Crystal record: Ba4Pb2HfO8 (I4/mmm)

This crystal was modelled from Ba6HfO8 (Fm-3m) by replacing 33.3% of the Ba by Pb in an ordered pattern.

How was it computed?
Structure relaxed by HSE06 in the program VASP. Relaxed separately: r2SCAN (VASP) and the machine-learned potential SevenNet-0.

Computing times, on virtual CPUs of a shared Intel Xeon server
Method | k-points | One run
HSE06 (VASP) | 2×2×2 | 7.6 min on 12 CPUs
r2SCAN (VASP) | 4×4×4 | 4 min on 4 CPUs
HLE17 (VASP) | 4×4×4 | 9.9 min on 2 CPUs
SevenNet-0 | n/a | under 1 s on 1 CPU
One run is the wall time to compute the 15-atom cell from scratch, at fixed geometry with those k-points, plus any analysis of its bands, orbitals and charges, which differs between methods. Semilocal runs correct the energies, forces and stresses of HSE06 (VASP) for a coarse k-mesh, and a single run's time leaves them out.

A machine-learned potential finds that this structure, once disturbed, distorts and gains at least 64 meV per atom. Spin-orbit coupling is left out of the properties listed below, though the crystal holds Pb. The HSE06 k-mesh is coarse, which can put its gap about 0.05 eV off.

Where are the atoms?
data_Ba4Pb2HfO8
_symmetry_space_group_name_H-M 'I4/mmm'
_symmetry_Int_Tables_number 139
_cell_length_a 7.512
_cell_length_b 7.512
_cell_length_c 10.474
_cell_angle_alpha 90
_cell_angle_beta 90
_cell_angle_gamma 90
loop_
_atom_site_label
_atom_site_fract_x
_atom_site_fract_y
_atom_site_fract_z
O1 0 0.5 0.25
O2 0.2018 0.2018 0
O3 0 0 0.1994
Ba1 0.25 0.25 0.25
Pb1 0 0.5 0
Hf1 0 0 0

What does the calculation predict?
Property | HSE06 | r2SCAN | SevenNet-0
Band gap (eV) | 2.68 | 2.04 | n/a
Formation energy (eV/atom) | −2.408 | −2.596 | −2.362
Volume per atom (Å³) | 19.70 | 19.83 | 20.39
Bulk modulus (GPa) | n/a | n/a | 74
Harmonic-mean electron mass (m_e) | n/a | 1.000 | n/a
Harmonic-mean hole mass (m_e) | n/a | 0.39 | n/a

In HSE06 the gap is direct; the valence edge is mainly O p and Pb s; the conduction edge is mainly Pb p and O p.

What is known of its stability?
At 0 K, SevenNet-0 finds it unstable, with imaginary vibration at the zone centre (down to 277i cm⁻¹).